Relaxed structures: SrAg2

In SrAg2, one Sr atom in 8 was replaced by Zr, Eu or Hf. All runs used one cell of 24 atoms, in which the atoms and the lattice relaxed.

Zr substituting for Sr in SrAg2 (Imma), 1 in 8, relaxed in r2SCAN (VASP):
{"group": "Fmm2", "cell": {"a": 9.589, "b": 15.227, "c": 16.286}, "sites": [["Ag", "8c", 0, 0.0953, 0.2925], ["Ag", "8c", 0, 0.0999, 0.7901], ["Ag", "8c", 0, 0.1325, 0.9623], ["Ag", "8c", 0, 0.1556, 0.4565], ["Ag", "16e", 0.2438, 0.0927, 0.2038], ["Ag", "16e", 0.2481, 0.1491, 0.0436], ["Sr", "4a", 0, 0, 0.6015], ["Sr", "8b", 0.25, 0.25, 0.3533], ["Sr", "8c", 0, 0.2466, 0.1453], ["Sr", "8d", 0.2496, 0, 0.8983], ["Zr", "4a", 0, 0, 0.1126]]}

Zr substituting for Sr in SrAg2 (Imma), 1 in 8, relaxed in PBEsol (VASP):
{"group": "Fmm2", "cell": {"a": 9.49, "b": 14.9, "c": 16.135}, "sites": [["Ag", "8c", 0, 0.0954, 0.2933], ["Ag", "8c", 0, 0.0979, 0.7901], ["Ag", "8c", 0, 0.1355, 0.9611], ["Ag", "8c", 0, 0.1595, 0.4567], ["Ag", "16e", 0.2436, 0.093, 0.2038], ["Ag", "16e", 0.2471, 0.1503, 0.0438], ["Sr", "4a", 0, 0, 0.6002], ["Sr", "8b", 0.25, 0.25, 0.3519], ["Sr", "8c", 0, 0.2471, 0.1466], ["Sr", "8d", 0.2499, 0, 0.3992], ["Zr", "4a", 0, 0, 0.1118]]}

Hf substituting for Sr in SrAg2 (Imma), 1 in 8, relaxed in r2SCAN (VASP):
{"group": "Fmm2", "cell": {"a": 9.663, "b": 15.291, "c": 16.118}, "sites": [["Ag", "8c", 0, 0.0957, 0.2902], ["Ag", "8c", 0, 0.0993, 0.791], ["Ag", "8c", 0, 0.1176, 0.9681], ["Ag", "8c", 0, 0.1536, 0.4559], ["Ag", "16e", 0.244, 0.0922, 0.2029], ["Ag", "16e", 0.2498, 0.151, 0.0422], ["Hf", "4a", 0, 0, 0.1189], ["Sr", "4a", 0, 0, 0.6017], ["Sr", "8b", 0.25, 0.25, 0.3535], ["Sr", "8c", 0, 0.2461, 0.1437], ["Sr", "8d", 0.2456, 0, 0.3971]]}

Hf substituting for Sr in SrAg2 (Imma), 1 in 8, relaxed in PBEsol (VASP):
{"group": "Fmm2", "cell": {"a": 9.534, "b": 14.902, "c": 16.028}, "sites": [["Ag", "8c", 0, 0.0955, 0.2923], ["Ag", "8c", 0, 0.0977, 0.7903], ["Ag", "8c", 0, 0.1276, 0.9642], ["Ag", "8c", 0, 0.1602, 0.4565], ["Ag", "16e", 0.2431, 0.0926, 0.2032], ["Ag", "16e", 0.2483, 0.1511, 0.043], ["Hf", "4a", 0, 0, 0.115], ["Sr", "4a", 0, 0, 0.5999], ["Sr", "8b", 0.25, 0.25, 0.352], ["Sr", "8c", 0, 0.2467, 0.146], ["Sr", "8d", 0.2476, 0, 0.3988]]}
